Relaxed structures: ScZr2NbC4

The Zr and Nb atoms of ScZr2NbC4 were arranged in different patterns on the sites that they share. All patterns used one cell of 16 atoms with 6 of these sites, and the atoms and the lattice relaxed.

ScZr2NbC4 (P2/m), relaxed in r2SCAN:
{"group": "P2/m", "cell": {"a": 5.651, "b": 3.275, "c": 5.675, "beta": 109.22}, "sites": [["C", "2m", 0.2416, 0, 0.7419], ["C", "2n", 0.2461, 0.5, 0.2573], ["Nb", "1f", 0, 0.5, 0.5], ["Sc", "1a", 0, 0, 0], ["Zr", "1e", 0.5, 0.5, 0], ["Zr", "1g", 0.5, 0, 0.5]]}

ScZr2NbC4 (P2/m), relaxed in PBEsol:
{"group": "P2/m", "cell": {"a": 5.603, "b": 3.246, "c": 5.627, "beta": 109.26}, "sites": [["C", "2m", 0.2414, 0, 0.7422], ["C", "2n", 0.2457, 0.5, 0.2564], ["Nb", "1f", 0, 0.5, 0.5], ["Sc", "1a", 0, 0, 0], ["Zr", "1e", 0.5, 0.5, 0], ["Zr", "1g", 0.5, 0, 0.5]]}

ScZr2NbC4 (Imma), relaxed in PBEsol:
{"group": "Imma", "cell": {"a": 6.496, "b": 9.162, "c": 6.491}, "sites": [["C", "4e", 0, 0.25, 0.5021], ["C", "4e", 0, 0.25, 0], ["C", "8g", 0.25, 0.0004, 0.25], ["Nb", "4a", 0, 0, 0], ["Sc", "4c", 0.25, 0.25, 0.25], ["Zr", "4b", 0, 0, 0.5], ["Zr", "4d", 0.25, 0.25, 0.75]]}

ScZr2NbC4 (Cmmm), relaxed in r2SCAN:
{"group": "Cmmm", "cell": {"a": 6.574, "b": 9.262, "c": 3.27}, "sites": [["C", "4h", 0.2391, 0.5, 0.5], ["C", "4i", 0, 0.2557, 0], ["Nb", "2b", 0, 0.5, 0], ["Sc", "2a", 0, 0, 0], ["Zr", "4f", 0.25, 0.25, 0.5]]}

ScZr2NbC4 (Cmmm), relaxed in PBEsol:
{"group": "Cmmm", "cell": {"a": 6.515, "b": 9.182, "c": 3.241}, "sites": [["C", "4h", 0.2399, 0.5, 0.5], ["C", "4i", 0, 0.2552, 0], ["Nb", "2b", 0, 0.5, 0], ["Sc", "2a", 0, 0, 0], ["Zr", "4f", 0.25, 0.25, 0.5]]}

ScZr2NbC4 (P-1), relaxed in PBEsol:
{"group": "P-1", "cell": {"a": 6.481, "b": 6.485, "c": 6.496, "alpha": 90.01, "beta": 119.91, "gamma": 119.92}, "sites": [["C", "2i", 0.0011, 0.7442, 0.2569], ["C", "2i", 0.0083, 0.2581, 0.2581], ["C", "2i", 0.4901, 0.7404, 0.7404], ["C", "2i", 0.5, 0.7454, 0.2549], ["Nb", "1g", 0, 0.5, 0.5], ["Nb", "1h", 0.5, 0.5, 0.5], ["Sc", "1a", 0, 0, 0], ["Sc", "1e", 0.5, 0.5, 0], ["Zr", "1b", 0, 0, 0.5], ["Zr", "1c", 0, 0.5, 0], ["Zr", "1d", 0.5, 0, 0], ["Zr", "1f", 0.5, 0, 0.5]]}
